Relaxed structures: MgCd6ZnSe8

In MgCd6ZnSe8, one Se atom in 16 (next to 3 Cd and 1 Mg) was replaced by S, Sb or Te. All runs used one cell of 32 atoms, in which the atoms and the lattice relaxed.

MgCd6ZnSe8 (P-42m), relaxed in SG4 (VASP):
{"group": "P-42m", "cell": {"a": 6.014, "c": 12.018}, "sites": [["Cd", "1b", 0.5, 0.5, 0.5], ["Cd", "1d", 0.5, 0.5, 0], ["Cd", "4m", 0, 0.5, 0.2539], ["Mg", "1a", 0, 0, 0], ["Se", "4n", 0.2372, 0.2372, 0.383], ["Se", "4n", 0.2458, 0.2458, 0.8754], ["Zn", "1c", 0, 0, 0.5]]}

MgCd6ZnSe8 (P-42m), relaxed in HSE06 (our DFT code):
{"group": "P-42m", "cell": {"a": 6.062, "c": 12.132}, "sites": [["Cd", "1b", 0.5, 0.5, 0.5], ["Cd", "1d", 0.5, 0.5, 0], ["Cd", "4m", 0, 0.5, 0.2533], ["Mg", "1a", 0, 0, 0], ["Se", "4n", 0.2382, 0.2382, 0.3823], ["Se", "4n", 0.2453, 0.2453, 0.876], ["Zn", "1c", 0, 0, 0.5]]}

S substituting for Se (next to 3 Cd and 1 Mg) in MgCd6ZnSe8 (P-42m), 1 in 16, relaxed in r2SCAN (our DFT code):
32
Lattice="6.0361 6.0361 0 -6.0347 6.0347 0.0015 6.0339 0.0023 12.0583" pbc="T T T"
Mg -0.002 6.038 0
Cd 2.977 9.095 0.054
Mg 0.054 12.018 0.07
Se 1.481 4.555 1.498
Se -1.479 7.515 1.503
Se 4.557 7.516 1.488
S 1.48 10.592 1.497
Cd -3.06 5.996 3.002
Cd 0.04 9.096 3.002
Cd -0.005 3.015 3.062
Cd 3.021 6.041 3.062
Se 1.434 1.411 4.601
Se -1.455 4.609 4.598
Se 4.626 4.602 4.601
Se 1.427 7.491 4.598
Cd 3.029 3.007 6.001
Zn -0.011 6.047 6.003
Zn 6.043 6.03 6.037
Cd 3.009 9.063 6.04
Se 4.604 1.432 7.441
Se 1.432 4.604 7.406
Se 4.604 7.468 7.44
Se 7.466 4.607 7.477
Cd 6.023 3.007 9.03
Cd 3.009 6.031 8.99
Cd 9.065 6.049 9.03
Cd 6.041 9.064 8.99
Se 4.533 4.557 10.58
Se 1.475 7.49 10.584
Se 7.515 7.539 10.58
Se 4.582 10.597 10.584
Cd 3.019 9.053 12.051

S substituting for Se (next to 3 Cd and 1 Mg) in MgCd6ZnSe8 (P-42m), 1 in 16, relaxed in PBEsol (our DFT code):
32
Lattice="5.9921 5.9921 0 -5.9919 5.9919 0.0005 5.9915 0.0006 11.9683" pbc="T T T"
Mg -0.002 5.994 -0.001
Cd 2.954 9.031 0.054
Mg 0.057 11.928 0.073
Se 1.478 4.514 1.496
Se -1.477 7.469 1.5
Se 4.516 7.468 1.483
S 1.48 10.504 1.499
Cd -0.006 2.992 3.042
Cd -3.038 5.952 2.982
Cd 3 5.998 3.042
Cd 0.04 9.03 2.982
Se 1.425 1.401 4.565
Se -1.446 4.574 4.563
Se 4.591 4.567 4.565
Se 1.418 7.438 4.563
Cd 3.007 2.985 5.955
Zn -0.011 6.003 5.957
Zn 5.999 5.985 5.992
Cd 2.987 8.997 5.994
Se 1.423 4.569 7.35
Se 4.569 1.423 7.385
Se 7.413 4.571 7.422
Se 4.569 7.416 7.384
Cd 2.986 5.988 8.918
Cd 5.996 8.998 8.918
Cd 5.979 2.984 8.959
Cd 9 6.005 8.959
Se 4.492 4.516 10.491
Se 1.469 7.442 10.495
Se 7.468 7.492 10.491
Se 4.542 10.515 10.495
Cd 2.998 8.987 11.959

S substituting for Se (next to 3 Cd and 1 Mg) in MgCd6ZnSe8 (P-42m), 1 in 16, relaxed in r2SCAN+D4 (our DFT code):
32
Lattice="6.0132 6.0132 0 -6.0117 6.0117 0.0016 6.0108 0.0023 12.0123" pbc="T T T"
Mg -0.002 6.015 0
Cd 2.965 9.061 0.055
Mg 0.054 11.972 0.07
Se 1.475 4.538 1.492
Se -1.473 7.486 1.497
Se 4.54 7.486 1.481
S 1.474 10.552 1.491
Cd -3.049 5.973 2.99
Cd 0.04 9.062 2.99
Cd -0.005 3.003 3.051
Cd 3.01 6.019 3.051
Se 1.428 1.404 4.583
Se -1.45 4.592 4.581
Se 4.609 4.585 4.583
Se 1.421 7.463 4.581
Cd 3.018 2.995 5.977
Zn -0.011 6.024 5.979
Zn 6.02 6.006 6.015
Cd 2.997 9.029 6.017
Se 4.587 1.426 7.413
Se 1.426 4.587 7.376
Se 7.437 4.59 7.45
Se 4.587 7.44 7.411
Cd 6 2.995 8.996
Cd 2.997 6.008 8.955
Cd 9.031 6.026 8.996
Cd 6.018 9.03 8.955
Se 4.516 4.541 10.541
Se 1.468 7.46 10.544
Se 7.486 7.51 10.541
Se 4.566 10.558 10.544
Cd 3.007 9.019 12.005

S substituting for Se (next to 3 Cd and 1 Mg) in MgCd6ZnSe8 (P-42m), 1 in 16, relaxed in HSE06 (our DFT code):
32
Lattice="6.0467 6.0467 0 -6.0455 6.0455 0.0013 6.0448 0.0019 12.0928" pbc="T T T"
Mg -0.002 6.049 0
Cd 2.983 9.111 0.053
Mg 0.056 12.037 0.071
Se 1.484 4.563 1.5
Se -1.483 7.529 1.504
Se 4.564 7.529 1.491
S 1.484 10.609 1.501
Cd -3.065 6.008 3.006
Cd 0.038 9.112 3.006
Cd -0.006 3.02 3.064
Cd 3.026 6.052 3.064
Se 1.442 1.42 4.605
Se -1.463 4.611 4.603
Se 4.626 4.605 4.605
Se 1.436 7.509 4.603
Cd 3.033 3.013 6.02
Zn -0.01 6.057 6.021
Zn 6.053 6.041 6.053
Cd 3.015 9.078 6.055
Se 1.44 4.607 7.438
Se 4.606 1.44 7.471
Se 7.485 4.608 7.504
Se 4.606 7.488 7.469
Cd 3.014 6.043 9.023
Cd 6.051 9.079 9.023
Cd 6.035 3.012 9.06
Cd 9.081 6.059 9.06
Se 4.542 4.564 10.612
Se 1.478 7.504 10.615
Se 7.529 7.552 10.612
Se 4.589 10.616 10.615
Cd 3.024 9.069 12.086

Sb substituting for Se (next to 3 Cd and 1 Mg) in MgCd6ZnSe8 (P-42m), 1 in 16, spin-polarized, relaxed in r2SCAN (our DFT code):
32
Lattice="6.0001 6.0001 0 -6.0543 6.0543 -0.0076 6.0348 -0.0347 12.3495" pbc="T T T"
Cd 3.002 2.999 0.037
Mg -0.028 6.028 0.009
Se 1.453 4.547 1.528
Se 4.512 7.488 1.521
Sb 1.397 10.603 1.484
Se -1.513 7.513 1.571
Cd -0.001 3.006 3.124
Cd 2.994 6.001 3.124
Cd -3.015 6.023 3.26
Cd -0.023 9.015 3.26
Se 1.423 1.465 4.759
Se -1.386 4.584 4.765
Se 4.535 4.577 4.759
Se 1.416 7.386 4.765
Cd 2.987 3.013 6.245
Zn 0.004 5.996 6.241
Zn 5.981 6.019 6.153
Cd 3.006 8.994 6.159
Se 7.44 4.56 7.519
Se 4.599 1.401 7.621
Se 4.574 7.426 7.623
Se 1.416 4.584 7.694
Cd 6.051 3.019 9.148
Cd 8.982 5.949 9.148
Cd 3.02 6.011 9.246
Cd 5.989 8.98 9.246
Se 1.471 7.562 10.747
Se 4.438 10.529 10.747
Se 4.589 4.518 10.775
Se 7.482 7.411 10.775
Mg 5.917 0.083 12.156
Cd 3.031 2.969 12.272

Sb substituting for Se (next to 3 Cd and 1 Mg) in MgCd6ZnSe8 (P-42m), 1 in 16, spin-polarized, relaxed in PBEsol (our DFT code):
32
Lattice="5.9528 5.9528 0 -6.0073 6.0073 -0.0038 5.9839 -0.0311 12.2637" pbc="T T T"
Cd 2.979 2.974 0.042
Mg -0.032 5.985 0.015
Se 1.448 4.505 1.528
Se 4.465 7.441 1.527
Sb 1.381 10.524 1.472
Se -1.511 7.463 1.578
Cd -0.001 2.984 3.108
Cd 2.969 5.953 3.108
Cd -2.999 5.976 3.241
Cd -0.023 8.952 3.241
Se 1.414 1.456 4.726
Se -1.379 4.55 4.732
Se 4.497 4.539 4.726
Se 1.403 7.332 4.732
Zn 5.931 5.974 6.111
Cd 2.982 8.924 6.117
Cd 2.963 2.99 6.204
Zn 0.001 5.951 6.201
Se 7.383 4.523 7.463
Se 4.561 1.392 7.57
Se 1.405 4.548 7.643
Se 4.535 7.371 7.574
Cd 6.006 2.996 9.082
Cd 8.91 5.9 9.082
Cd 2.996 5.963 9.182
Cd 5.943 8.91 9.182
Se 4.547 4.474 10.694
Se 7.431 7.359 10.694
Se 1.471 7.513 10.667
Se 4.393 10.435 10.667
Mg 5.856 0.097 12.065
Cd 3.001 2.952 12.189

Sb substituting for Se (next to 3 Cd and 1 Mg) in MgCd6ZnSe8 (P-42m), 1 in 16, spin-polarized, relaxed in r2SCAN+D4 (our DFT code):
32
Lattice="5.9745 5.9745 0 -6.0289 6.0289 -0.0076 6.0093 -0.0348 12.311" pbc="T T T"
Cd 2.99 2.985 0.041
Mg -0.03 6.004 0.011
Se 1.445 4.529 1.522
Se 4.493 7.456 1.515
Sb 1.387 10.562 1.478
Se -1.506 7.48 1.57
Cd -0.001 2.993 3.113
Cd 2.982 5.975 3.113
Cd -3.004 5.997 3.251
Cd -0.022 8.978 3.251
Se 1.418 1.46 4.743
Se 4.514 4.557 4.743
Se -1.379 4.565 4.75
Se 1.41 7.353 4.75
Zn 5.955 5.994 6.131
Cd 2.995 8.954 6.138
Cd 2.974 3.001 6.228
Zn 0.005 5.97 6.223
Se 7.408 4.541 7.49
Se 4.58 1.394 7.597
Se 4.555 7.394 7.599
Se 1.41 4.565 7.672
Cd 6.027 3.007 9.118
Cd 8.942 5.922 9.118
Cd 3.008 5.986 9.219
Cd 5.963 8.94 9.219
Se 4.572 4.499 10.742
Se 7.45 7.377 10.742
Se 1.466 7.532 10.713
Se 4.417 10.483 10.713
Mg 5.89 0.084 12.115
Cd 3.017 2.958 12.232

Sb substituting for Se (next to 3 Cd and 1 Mg) in MgCd6ZnSe8 (P-42m), 1 in 16, spin-polarized, relaxed in HSE06 (our DFT code) (doubtful):
32
Lattice="6.0336 6.0336 0 -6.0711 6.0711 -0.006 6.0584 -0.0248 12.3433" pbc="T T T"
Cd 3.021 3.013 0.032
Mg -0.017 6.05 0.003
Se 1.469 4.564 1.525
Se 4.54 7.527 1.521
Sb 1.415 10.653 1.484
Se -1.504 7.538 1.56
Cd 0.003 3.02 3.112
Cd 3.013 6.03 3.112
Cd -3.008 6.062 3.264
Cd -0.028 9.042 3.264
Se 1.432 1.479 4.752
Se -1.394 4.592 4.758
Se 4.554 4.602 4.752
Se 1.441 7.427 4.758
Cd 3.003 3.03 6.234
Zn 0.011 6.022 6.233
Zn 6.017 6.05 6.156
Cd 3.028 9.04 6.159
Se 7.484 4.583 7.536
Se 4.613 1.42 7.625
Se 4.596 7.471 7.629
Se 1.434 4.599 7.694
Cd 6.075 3.037 9.153
Cd 3.037 6.041 9.242
Cd 9.03 5.992 9.153
Cd 6.026 9.03 9.242
Se 1.487 7.592 10.747
Se 4.475 10.58 10.747
Se 4.608 4.545 10.772
Se 7.522 7.459 10.772
Mg 5.94 0.093 12.15
Cd 3.047 2.986 12.263

Te substituting for Se (next to 3 Cd and 1 Mg) in MgCd6ZnSe8 (P-42m), 1 in 16, relaxed in r2SCAN (our DFT code):
32
Lattice="6.079 6.079 0 -6.0808 6.0808 -0.0019 6.0818 -0.0028 12.1454" pbc="T T T"
Cd 3.04 3.039 0.018
Mg 0.002 6.077 0.001
Se 1.489 4.59 1.507
Se -1.489 7.568 1.509
Se 4.588 7.57 1.516
Te 1.487 10.671 1.51
Cd 0.007 3.043 3.075
Cd 3.036 6.072 3.075
Cd -2.975 6.137 3.176
Cd -0.058 9.054 3.176
Se 1.439 1.477 4.68
Se -1.403 4.63 4.683
Se 4.602 4.64 4.68
Se 1.449 7.482 4.683
Cd 3.021 3.058 6.12
Zn 0.018 6.061 6.116
Zn 6.068 6.09 6.059
Cd 3.055 9.103 6.056
Se 7.524 4.634 7.432
Se 4.638 1.441 7.493
Se 4.639 7.519 7.496
Se 1.441 4.638 7.552
Cd 6.101 3.059 9.012
Cd 9.099 6.057 9.012
Cd 3.055 6.086 9.08
Cd 6.072 9.103 9.08
Se 4.627 4.586 10.606
Se 7.572 7.531 10.606
Se 1.499 7.612 10.601
Se 4.546 10.659 10.601
Mg 5.992 0.087 12.026
Cd 3.101 2.978 12.06

Te substituting for Se (next to 3 Cd and 1 Mg) in MgCd6ZnSe8 (P-42m), 1 in 16, relaxed in PBEsol (our DFT code):
32
Lattice="6.0348 6.0348 0 -6.0347 6.0347 -0.0001 6.0348 -0.0001 12.0549" pbc="T T T"
Cd 3.018 3.017 0.02
Mg 0.002 6.032 0.004
Se 1.486 4.549 1.507
Se -1.485 7.52 1.511
Se 4.546 7.523 1.519
Te 1.476 10.593 1.502
Cd 0.008 3.021 3.058
Cd 3.013 6.027 3.058
Cd -2.956 6.09 3.155
Cd -0.055 8.991 3.155
Se 1.43 1.467 4.645
Se -1.396 4.594 4.648
Se 4.568 4.605 4.645
Se 1.44 7.431 4.648
Zn 6.023 6.047 6.014
Cd 3.033 9.037 6.013
Cd 3 3.035 6.074
Zn 0.017 6.017 6.07
Se 4.602 1.433 7.439
Se 7.47 4.6 7.377
Se 4.604 7.466 7.442
Se 1.432 4.603 7.495
Cd 6.057 3.037 8.943
Cd 9.032 6.013 8.943
Cd 3.034 6.04 9.009
Cd 6.03 9.036 9.009
Se 4.585 4.544 10.521
Se 7.525 7.484 10.521
Se 1.5 7.565 10.514
Se 4.505 10.569 10.514
Mg 5.939 0.096 11.929
Cd 3.075 2.96 11.976

Te substituting for Se (next to 3 Cd and 1 Mg) in MgCd6ZnSe8 (P-42m), 1 in 16, relaxed in SG4 (VASP):
32
Lattice="6.0404 6.0404 0 -6.0411 6.0411 -0.0009 6.0417 -0.0013 12.0658" pbc="T T T"
Cd 3.021 3.02 0.021
Mg 0.001 6.039 0.003
Se 1.483 4.558 1.502
Se -1.483 7.523 1.507
Se 4.554 7.527 1.516
Te 1.474 10.607 1.498
Cd 0.008 3.025 3.058
Cd 3.015 6.032 3.058
Cd -2.959 6.095 3.156
Cd -0.054 9 3.156
Se 1.43 1.468 4.649
Se 4.573 4.61 4.649
Se -1.395 4.6 4.653
Se 1.441 7.436 4.653
Zn 6.029 6.052 6.017
Cd 3.038 9.043 6.017
Cd 3.002 3.039 6.08
Zn 0.016 6.024 6.077
Se 4.607 1.433 7.445
Se 7.476 4.605 7.381
Se 4.611 7.47 7.448
Se 1.431 4.609 7.502
Cd 6.064 3.04 8.952
Cd 3.038 6.044 9.02
Cd 9.041 6.017 8.952
Cd 6.037 9.042 9.02
Se 4.595 4.551 10.535
Se 7.53 7.486 10.535
Se 1.499 7.569 10.527
Se 4.512 10.582 10.527
Mg 5.944 0.096 11.938
Cd 3.079 2.961 11.987

Te substituting for Se (next to 3 Cd and 1 Mg) in MgCd6ZnSe8 (P-42m), 1 in 16, relaxed in r2SCAN+D4 (our DFT code):
32
Lattice="6.0557 6.0557 0 -6.0574 6.0574 -0.0018 6.0584 -0.0027 12.0983" pbc="T T T"
Cd 3.029 3.027 0.019
Mg 0.002 6.053 0.002
Se 1.482 4.573 1.501
Se -1.482 7.538 1.502
Se 4.571 7.541 1.51
Te 1.48 10.632 1.504
Cd 0.007 3.031 3.063
Cd 3.024 6.049 3.063
Cd -2.964 6.114 3.166
Cd -0.058 9.019 3.166
Se 1.433 1.472 4.662
Se -1.396 4.612 4.665
Se 4.584 4.623 4.662
Se 1.444 7.452 4.665
Zn 6.044 6.068 6.034
Cd 3.044 9.067 6.031
Cd 3.009 3.047 6.098
Zn 0.019 6.037 6.094
Se 7.495 4.617 7.4
Se 4.621 1.435 7.464
Se 1.435 4.621 7.525
Se 4.621 7.49 7.467
Cd 6.079 3.048 8.976
Cd 9.064 6.033 8.976
Cd 3.045 6.063 9.046
Cd 6.048 9.067 9.046
Se 4.611 4.569 10.566
Se 7.542 7.5 10.566
Se 1.493 7.584 10.56
Se 4.528 10.618 10.56
Mg 5.968 0.088 11.978
Cd 3.089 2.967 12.012

Te substituting for Se (next to 3 Cd and 1 Mg) in MgCd6ZnSe8 (P-42m), 1 in 16, relaxed in HSE06 (our DFT code):
32
Lattice="6.0891 6.0891 0 -6.0904 6.0904 -0.0015 6.0913 -0.0022 12.1827" pbc="T T T"
Cd 3.044 3.045 0.016
Mg 0.002 6.087 0.002
Se 1.492 4.597 1.511
Se -1.493 7.582 1.512
Se 4.595 7.584 1.519
Te 1.488 10.69 1.511
Cd 0.008 3.048 3.081
Cd 3.041 6.081 3.081
Cd -2.981 6.145 3.176
Cd -0.056 9.07 3.176
Se 1.448 1.482 4.685
Se -1.414 4.631 4.688
Se 4.607 4.641 4.685
Se 1.458 7.503 4.688
Cd 3.028 3.061 6.134
Zn 0.017 6.072 6.132
Zn 6.079 6.099 6.08
Cd 3.058 9.12 6.078
Se 4.64 1.449 7.525
Se 7.542 4.637 7.47
Se 4.64 7.538 7.528
Se 1.45 4.639 7.578
Cd 6.109 3.063 9.05
Cd 9.115 6.069 9.05
Cd 3.059 6.095 9.111
Cd 6.083 9.119 9.111
Se 4.631 4.594 10.642
Se 7.584 7.547 10.642
Se 1.502 7.623 10.636
Se 4.555 10.676 10.636
Mg 6.002 0.087 12.065
Cd 3.105 2.984 12.101
